Relaxed structures: MgCu2Se2

Films of MgCu2Se2 were cut with (11-20) or (10-11) faces. Each has the bulk's composition, and bare surfaces. Indices refer to the conventional cell of the ordered crystal (R-3m). The in-plane lattice was held at the bulk's, and all atoms relaxed.

The (11-20) surface of MgCu2Se2 (R-3m), 11.7 Å film, relaxed in HSE06:
30
Lattice="7.0849 -0.0114 0 -2.2079 6.502 0 0 0 22.7826" pbc="T T F"
Se 1.048 1.726 6.206
Se 3.829 4.765 6.206
Cu 3.352 2.464 6.791
Mg -1.104 3.251 6.812
Cu 1.525 4.027 6.791
Mg 0 0 7.899
Se 4.844 1.537 8.449
Se 0.033 4.954 8.449
Cu 2.397 0.931 8.454
Cu 2.48 5.56 8.454
Se 1.07 1.621 10.387
Se 3.807 4.87 10.387
Cu 3.421 2.383 10.455
Mg -1.104 3.251 10.476
Cu 1.456 4.108 10.455
Mg 0 0 12.307
Cu 2.56 0.857 12.328
Cu 2.317 5.634 12.328
Se 4.911 1.619 12.396
Se -0.034 4.872 12.396
Se 1.137 1.703 14.334
Cu 3.584 2.309 14.328
Cu 1.293 4.182 14.328
Se 3.74 4.788 14.334
Mg -1.104 3.251 14.884
Mg 0 0 15.971
Cu 2.629 0.776 15.991
Cu 2.248 5.715 15.991
Se 4.933 1.514 16.576
Se -0.056 4.977 16.576

The (11-20) surface of MgCu2Se2 (R-3m), 11.7 Å film, relaxed in PBEsol:
30
Lattice="7.0247 -0.0008 0 -2.1796 6.4185 0 0 0 22.7826" pbc="T T F"
Se 1.122 1.672 6.265
Se 3.723 4.746 6.265
Mg -1.09 3.209 6.817
Cu 3.375 2.508 6.944
Cu 1.47 3.909 6.944
Mg 0 0 7.979
Cu 2.378 0.944 8.474
Se 4.807 1.508 8.521
Se 0.038 4.91 8.521
Cu 2.467 5.474 8.474
Se 1.078 1.598 10.399
Se 3.767 4.82 10.399
Cu 3.385 2.356 10.461
Mg -1.09 3.209 10.464
Cu 1.461 4.062 10.461
Mg 0 0 12.318
Cu 2.55 0.852 12.322
Cu 2.295 5.565 12.322
Se 4.857 1.611 12.384
Se -0.012 4.807 12.384
Se 1.128 1.701 14.262
Cu 3.557 2.265 14.309
Cu 1.288 4.153 14.309
Se 3.718 4.717 14.262
Mg -1.09 3.209 14.804
Cu 2.56 0.7 15.839
Cu 2.285 5.718 15.839
Mg 0 0 15.966
Se 4.812 1.537 16.518
Se 0.033 4.881 16.518

The (11-20) surface of MgCu2Se2 (R-3m), 11.7 Å film, relaxed in r2SCAN:
30
Lattice="7.0699 -0.0012 0 -2.194 6.4609 0 0 0 22.7826" pbc="T T F"
Se 1.083 1.725 6.213
Se 3.793 4.734 6.213
Mg -1.097 3.23 6.788
Cu 3.351 2.476 6.899
Cu 1.525 3.984 6.899
Mg 0 0 7.871
Cu 2.401 0.931 8.496
Se 4.847 1.526 8.473
Se 0.028 4.934 8.473
Cu 2.475 5.529 8.496
Se 1.076 1.617 10.396
Se 3.8 4.843 10.396
Cu 3.401 2.374 10.469
Mg -1.097 3.23 10.466
Cu 1.475 4.086 10.469
Mg 0 0 12.317
Cu 2.572 0.856 12.314
Cu 2.304 5.604 12.314
Se 4.897 1.613 12.387
Se -0.021 4.847 12.387
Se 1.125 1.703 14.309
Cu 3.572 2.298 14.287
Cu 1.304 4.161 14.287
Se 3.751 4.756 14.309
Mg -1.097 3.23 14.912
Cu 2.622 0.753 15.883
Cu 2.254 5.707 15.883
Mg 0 0 15.994
Se 4.89 1.504 16.57
Se -0.014 4.956 16.57

The (10-11) surface of MgCu2Se2 (R-3m), 10.0 Å film, relaxed in HSE06:
15
Lattice="3.9645 0 0 -1.9822 6.802 0 0 0 21.3866" pbc="T T F"
Se 1.982 5.688 6.419
Cu 1.982 3.432 7.251
Mg 1.982 0.482 7.37
Cu 0 4.807 7.78
Se 0 2.27 8.06
Se 0 6.232 9.926
Cu 0 3.791 10.169
Mg 0 1.144 10.693
Cu 1.982 5.299 11.218
Se 1.982 2.857 11.461
Se 0 0.017 13.326
Cu 1.982 4.282 13.607
Mg 1.982 1.805 14.017
Cu 0 5.657 14.136
Se 0 3.401 14.967

The (10-11) surface of MgCu2Se2 (R-3m), 10.0 Å film, relaxed in PBEsol:
15
Lattice="3.9135 0 0 -1.9568 6.7467 0 0 0 21.3866" pbc="T T F"
Se 1.957 5.571 6.448
Mg 1.957 0.488 7.343
Cu 1.957 3.411 7.441
Cu 0 4.786 7.861
Se 0 2.237 8.122
Se 0 6.165 9.929
Cu 0 3.765 10.19
Mg 0 1.134 10.693
Cu 1.957 5.25 11.196
Se 1.957 2.85 11.458
Se 0 0.032 13.265
Cu 1.957 4.23 13.526
Cu 0 5.604 13.945
Mg 1.957 1.78 14.044
Se 0 3.444 14.939

The (10-11) surface of MgCu2Se2 (R-3m), 10.0 Å film, relaxed in r2SCAN:
15
Lattice="3.9394 0 0 -1.9697 6.79 0 0 0 21.3866" pbc="T T F"
Se 1.97 5.632 6.433
Mg 1.97 0.475 7.347
Cu 1.97 3.442 7.391
Cu 0 4.797 7.835
Se 0 2.247 8.088
Se 0 6.213 9.929
Cu 0 3.797 10.177
Mg 0 1.142 10.693
Cu 1.97 5.276 11.21
Se 1.97 2.86 11.458
Se 0 0.036 13.299
Cu 1.97 4.276 13.552
Mg 1.97 1.808 14.039
Cu 0 5.631 13.996
Se 0 3.441 14.954
